Relaxed structures: FePd

Films of FePd with (10-10) faces were cut to different thicknesses. Each has the bulk's composition, and bare surfaces. Indices refer to the conventional cell of the ordered crystal (R-3m). On the cubic axes of the simpler crystal in which Fe and Pd aren't told apart, (10-10) is of the type {211}. The in-plane lattice was held at the bulk's, and all atoms relaxed.

The (10-10) surface of FePd (R-3m), 3.9 Å film, spin-polarized, relaxed in PBE:
10
Lattice="2.7219 0 0 0 13.0386 0 0 0 16.1431" pbc="T T F"
Pd 1.361 2.132 6.617
Fe 1.361 8.737 6.724
Pd 0 10.981 7.104
Fe 0 4.231 7.52
Fe 1.361 0 8.072
Pd 1.361 6.519 8.072
Fe 0 8.808 8.624
Pd 0 2.057 9.039
Fe 1.361 4.302 9.419
Pd 1.361 10.907 9.526

The (10-10) surface of FePd (R-3m), 4.7 Å film, spin-polarized, relaxed in PBE:
12
Lattice="2.7219 0 0 0 13.0386 0 0 0 16.9289" pbc="T T F"
Fe 1.361 8.803 6.687
Pd 1.361 2.113 6.754
Pd 0 10.972 7.267
Fe 0 4.219 7.466
Pd 1.361 6.467 7.709
Fe 1.361 0.019 8.298
Fe 0 8.673 8.631
Pd 0 2.225 9.22
Fe 1.361 4.474 9.463
Pd 1.361 10.759 9.662
Pd 0 6.579 10.175
Fe 0 12.928 10.242

The (10-10) surface of FePd (R-3m), 5.5 Å film, spin-polarized, relaxed in PBE:
14
Lattice="2.7219 0 0 0 13.0386 0 0 0 17.7147" pbc="T T F"
Pd 1.361 2.253 6.486
Fe 1.361 8.778 6.802
Fe 0 4.302 7.419
Pd 0 10.924 7.432
Pd 1.361 6.492 7.841
Fe 1.361 0.013 8.197
Pd 0 2.173 8.857
Fe 0 8.692 8.857
Fe 1.361 4.333 9.518
Pd 1.361 10.893 9.874
Fe 0 0.045 10.296
Pd 0 6.461 10.283
Fe 1.361 8.607 10.913
Pd 1.361 2.094 11.229

The (10-10) surface of FePd (R-3m), 6.3 Å film, spin-polarized, relaxed in PBE:
16
Lattice="2.7219 0 0 0 13.0386 0 0 0 18.5005" pbc="T T F"
Pd 1.361 2.212 6.696
Pd 0 11.429 6.933
Fe 1.361 9.186 7.24
Fe 0 4.317 7.416
Pd 1.361 6.595 7.408
Fe 1.361 0.195 8.274
Fe 0 8.142 9.082
Pd 0 2.375 9.177
Pd 1.361 10.664 9.323
Fe 1.361 4.897 9.419
Fe 0 12.843 10.227
Pd 0 6.443 11.093
Fe 1.361 8.722 11.085
Fe 0 3.852 11.261
Pd 1.361 1.609 11.567
Pd 0 10.827 11.804
